Relaxed structures: Y7Rh3

In Y7Rh3, one Y atom in 28 (site 1 of 3) was replaced by Zr or Lu. All runs used one cell of 40 atoms, in which the atoms and the lattice relaxed.

Y7Rh3 (P63mc), relaxed in r2SCAN+SOC:
{"group": "P6_3mc", "cell": {"a": 9.813, "c": 6.236}, "sites": [["Rh", "6c", 0.1894, 0.3789, 0.7176], ["Y", "2b", "1/3", "2/3", 0.5004], ["Y", "6c", 0.0835, 0.5417, 0.9793], ["Y", "6c", 0.1241, 0.2482, 0.2951]]}

Y7Rh3 (P63mc), relaxed in HSE06:
{"group": "P6_3mc", "cell": {"a": 9.816, "c": 6.257}, "sites": [["Rh", "6c", 0.1899, 0.3798, 0.2139], ["Y", "2b", "1/3", "2/3", 0.0026], ["Y", "6c", 0.085, 0.5425, 0.4769], ["Y", "6c", 0.1237, 0.2475, 0.8005]]}

Y7Rh3 (P63mc), relaxed in HISS:
{"group": "P6_3mc", "cell": {"a": 9.834, "c": 6.283}, "sites": [["Rh", "6c", 0.19, 0.3799, 0.2131], ["Y", "2b", "1/3", "2/3", 0.0035], ["Y", "6c", 0.0855, 0.5427, 0.4757], ["Y", "6c", 0.1238, 0.2476, 0.8023]]}

Zr substituting for Y (site 1 of 3) in Y7Rh3 (P63mc), 1 in 28, relaxed in r2SCAN:
{"group": "P3m1", "cell": {"a": 9.779, "c": 12.464}, "sites": [["Rh", "3d", 0.1895, 0.379, 0.3906], ["Rh", "3d", 0.1945, 0.3889, 0.896], ["Rh", "3d", 0.3785, 0.1892, 0.1409], ["Rh", "3d", 0.3787, 0.1893, 0.6413], ["Y", "1b", "1/3", "2/3", 0.4995], ["Y", "1c", "2/3", "1/3", 0.2489], ["Y", "1c", "2/3", "1/3", 0.7501], ["Y", "3d", 0.0848, 0.5424, 0.7611], ["Y", "3d", 0.0861, 0.543, 0.2575], ["Y", "3d", 0.1241, 0.2481, 0.6021], ["Y", "3d", 0.1263, 0.2527, 0.1018], ["Y", "3d", 0.2481, 0.1241, 0.3514], ["Y", "3d", 0.2499, 0.125, 0.8533], ["Y", "3d", 0.5389, 0.0778, 0.0109], ["Y", "3d", 0.5415, 0.083, 0.5096], ["Zr", "1b", "1/3", "2/3", 0.9985]]}

Zr substituting for Y (site 1 of 3) in Y7Rh3 (P63mc), 1 in 28, relaxed in PBEsol:
{"group": "P3m1", "cell": {"a": 9.661, "c": 12.212}, "sites": [["Rh", "3d", 0.1896, 0.3792, 0.3893], ["Rh", "3d", 0.1942, 0.3884, 0.8944], ["Rh", "3d", 0.3789, 0.1895, 0.1393], ["Rh", "3d", 0.379, 0.1895, 0.6397], ["Y", "1b", "1/3", "2/3", 0.5006], ["Y", "1c", "2/3", "1/3", 0.25], ["Y", "1c", "2/3", "1/3", 0.7513], ["Y", "3d", 0.0831, 0.5415, 0.759], ["Y", "3d", 0.0849, 0.5424, 0.2557], ["Y", "3d", 0.124, 0.248, 0.6053], ["Y", "3d", 0.1259, 0.2519, 0.105], ["Y", "3d", 0.248, 0.124, 0.3545], ["Y", "3d", 0.2493, 0.1247, 0.8565], ["Y", "3d", 0.5382, 0.0764, 0.0089], ["Y", "3d", 0.5407, 0.0814, 0.5077], ["Zr", "1b", "1/3", "2/3", 0.9989]]}

Zr substituting for Y (site 1 of 3) in Y7Rh3 (P63mc), 1 in 28, relaxed in r2SCAN+SOC:
{"group": "P3m1", "cell": {"a": 9.778, "c": 12.468}, "sites": [["Rh", "3d", 0.1895, 0.379, 0.3905], ["Rh", "3d", 0.1945, 0.3889, 0.896], ["Rh", "3d", 0.3785, 0.1893, 0.141], ["Rh", "3d", 0.3787, 0.1893, 0.6412], ["Y", "1b", "1/3", "2/3", 0.4994], ["Y", "1c", "2/3", "1/3", 0.2489], ["Y", "1c", "2/3", "1/3", 0.7501], ["Y", "3d", 0.0846, 0.5423, 0.7611], ["Y", "3d", 0.0859, 0.543, 0.2575], ["Y", "3d", 0.1241, 0.2482, 0.6021], ["Y", "3d", 0.1263, 0.2526, 0.1019], ["Y", "3d", 0.2481, 0.1241, 0.3515], ["Y", "3d", 0.2499, 0.125, 0.8533], ["Y", "3d", 0.5389, 0.0777, 0.0109], ["Y", "3d", 0.5414, 0.0829, 0.5096], ["Zr", "1b", "1/3", "2/3", 0.9984]]}

Zr substituting for Y (site 1 of 3) in Y7Rh3 (P63mc), 1 in 28, relaxed in HSE06:
{"group": "P3m1", "cell": {"a": 9.782, "c": 12.506}, "sites": [["Rh", "3d", 0.1899, 0.3797, 0.3923], ["Rh", "3d", 0.1947, 0.3894, 0.897], ["Rh", "3d", 0.3792, 0.1896, 0.1432], ["Rh", "3d", 0.3794, 0.1897, 0.6424], ["Y", "1b", "1/3", "2/3", 0.4981], ["Y", "1c", "2/3", "1/3", 0.2479], ["Y", "1c", "2/3", "1/3", 0.7485], ["Y", "3d", 0.0863, 0.5432, 0.7624], ["Y", "3d", 0.0876, 0.5438, 0.2586], ["Y", "3d", 0.1238, 0.2476, 0.5998], ["Y", "3d", 0.1265, 0.253, 0.0995], ["Y", "3d", 0.2474, 0.1237, 0.3494], ["Y", "3d", 0.25, 0.125, 0.8509], ["Y", "3d", 0.5396, 0.0791, 0.0125], ["Y", "3d", 0.5422, 0.0844, 0.5106], ["Zr", "1b", "1/3", "2/3", 0.9965]]}

Zr substituting for Y (site 1 of 3) in Y7Rh3 (P63mc), 1 in 28, relaxed in HISS:
{"group": "P3m1", "cell": {"a": 9.8, "c": 12.557}, "sites": [["Rh", "3d", 0.1899, 0.3799, 0.3926], ["Rh", "3d", 0.1949, 0.3898, 0.8974], ["Rh", "3d", 0.3794, 0.1897, 0.1439], ["Rh", "3d", 0.3795, 0.1897, 0.6427], ["Y", "1b", "1/3", "2/3", 0.4978], ["Y", "1c", "2/3", "1/3", 0.2477], ["Y", "1c", "2/3", "1/3", 0.7478], ["Y", "3d", 0.0869, 0.5434, 0.7631], ["Y", "3d", 0.0883, 0.5442, 0.2591], ["Y", "3d", 0.1238, 0.2477, 0.599], ["Y", "3d", 0.1266, 0.2533, 0.0985], ["Y", "3d", 0.2473, 0.1237, 0.3487], ["Y", "3d", 0.25, 0.125, 0.8499], ["Y", "3d", 0.5399, 0.0797, 0.0131], ["Y", "3d", 0.5424, 0.0848, 0.5111], ["Zr", "1b", "1/3", "2/3", 0.9963]]}

Lu substituting for Y (site 1 of 3) in Y7Rh3 (P63mc), 1 in 28, relaxed in r2SCAN:
{"group": "P3m1", "cell": {"a": 9.803, "c": 12.455}, "sites": [["Lu", "1b", "1/3", "2/3", 0.9992], ["Rh", "3d", 0.1896, 0.3792, 0.3907], ["Rh", "3d", 0.1907, 0.3815, 0.8934], ["Rh", "3d", 0.3788, 0.1894, 0.6415], ["Rh", "3d", 0.379, 0.1895, 0.141], ["Y", "1b", "1/3", "2/3", 0.5], ["Y", "1c", "2/3", "1/3", 0.2495], ["Y", "1c", "2/3", "1/3", 0.75], ["Y", "3d", 0.0842, 0.5421, 0.2593], ["Y", "3d", 0.0845, 0.5422, 0.7608], ["Y", "3d", 0.124, 0.248, 0.6021], ["Y", "3d", 0.1244, 0.2488, 0.1023], ["Y", "3d", 0.2479, 0.124, 0.8526], ["Y", "3d", 0.2482, 0.1241, 0.352], ["Y", "3d", 0.5409, 0.0817, 0.0099], ["Y", "3d", 0.5416, 0.0832, 0.5103]]}

Lu substituting for Y (site 1 of 3) in Y7Rh3 (P63mc), 1 in 28, relaxed in PBEsol:
{"group": "P3m1", "cell": {"a": 9.689, "c": 12.195}, "sites": [["Lu", "1b", "1/3", "2/3", 0.0003], ["Rh", "3d", 0.1897, 0.3794, 0.3891], ["Rh", "3d", 0.1906, 0.3811, 0.8914], ["Rh", "3d", 0.3789, 0.1895, 0.6398], ["Rh", "3d", 0.3792, 0.1896, 0.1392], ["Y", "1b", "1/3", "2/3", 0.5009], ["Y", "1c", "2/3", "1/3", 0.2504], ["Y", "1c", "2/3", "1/3", 0.7509], ["Y", "3d", 0.0828, 0.5414, 0.2575], ["Y", "3d", 0.083, 0.5415, 0.7588], ["Y", "3d", 0.124, 0.248, 0.6055], ["Y", "3d", 0.1243, 0.2487, 0.1057], ["Y", "3d", 0.2478, 0.1239, 0.8559], ["Y", "3d", 0.2482, 0.1241, 0.3554], ["Y", "3d", 0.5403, 0.0805, 0.008], ["Y", "3d", 0.5409, 0.0818, 0.5084]]}

Lu substituting for Y (site 1 of 3) in Y7Rh3 (P63mc), 1 in 28, relaxed in r2SCAN+SOC:
{"group": "P3m1", "cell": {"a": 9.802, "c": 12.457}, "sites": [["Lu", "1b", "1/3", "2/3", 0.9993], ["Rh", "3d", 0.1896, 0.3792, 0.3906], ["Rh", "3d", 0.1908, 0.3817, 0.8935], ["Rh", "3d", 0.3787, 0.1894, 0.6415], ["Rh", "3d", 0.379, 0.1895, 0.1409], ["Y", "1b", "1/3", "2/3", 0.4998], ["Y", "1c", "2/3", "1/3", 0.2493], ["Y", "1c", "2/3", "1/3", 0.7499], ["Y", "3d", 0.0841, 0.5421, 0.2593], ["Y", "3d", 0.0845, 0.5422, 0.7608], ["Y", "3d", 0.124, 0.2481, 0.6021], ["Y", "3d", 0.1244, 0.2489, 0.1024], ["Y", "3d", 0.248, 0.124, 0.8527], ["Y", "3d", 0.2483, 0.1242, 0.3521], ["Y", "3d", 0.5408, 0.0815, 0.0099], ["Y", "3d", 0.5416, 0.0831, 0.5103]]}

Lu substituting for Y (site 1 of 3) in Y7Rh3 (P63mc), 1 in 28, relaxed in HSE06:
{"group": "P3m1", "cell": {"a": 9.808, "c": 12.501}, "sites": [["Lu", "1b", "1/3", "2/3", 0.9987], ["Rh", "3d", 0.1901, 0.3801, 0.3928], ["Rh", "3d", 0.1907, 0.3814, 0.8942], ["Rh", "3d", 0.3798, 0.1899, 0.1428], ["Rh", "3d", 0.3798, 0.1899, 0.6432], ["Y", "1b", "1/3", "2/3", 0.499], ["Y", "1c", "2/3", "1/3", 0.2484], ["Y", "1c", "2/3", "1/3", 0.7489], ["Y", "3d", 0.0853, 0.5427, 0.2608], ["Y", "3d", 0.0856, 0.5428, 0.7618], ["Y", "3d", 0.1236, 0.2473, 0.5998], ["Y", "3d", 0.124, 0.2479, 0.0996], ["Y", "3d", 0.2472, 0.1236, 0.85], ["Y", "3d", 0.2474, 0.1237, 0.3496], ["Y", "3d", 0.5417, 0.0835, 0.0112], ["Y", "3d", 0.5423, 0.0846, 0.5114]]}

Lu substituting for Y (site 1 of 3) in Y7Rh3 (P63mc), 1 in 28, relaxed in HISS:
{"group": "P3m1", "cell": {"a": 9.824, "c": 12.551}, "sites": [["Lu", "1b", "1/3", "2/3", 0.9981], ["Rh", "3d", 0.1902, 0.3803, 0.3932], ["Rh", "3d", 0.191, 0.3819, 0.8948], ["Rh", "3d", 0.38, 0.19, 0.1434], ["Rh", "3d", 0.38, 0.19, 0.6437], ["Y", "1b", "1/3", "2/3", 0.4986], ["Y", "1c", "2/3", "1/3", 0.2479], ["Y", "1c", "2/3", "1/3", 0.7485], ["Y", "3d", 0.0858, 0.5429, 0.2614], ["Y", "3d", 0.0861, 0.5431, 0.7624], ["Y", "3d", 0.1236, 0.2472, 0.5988], ["Y", "3d", 0.124, 0.248, 0.0986], ["Y", "3d", 0.2472, 0.1236, 0.849], ["Y", "3d", 0.2474, 0.1237, 0.3486], ["Y", "3d", 0.5419, 0.0838, 0.0118], ["Y", "3d", 0.5426, 0.0851, 0.512]]}
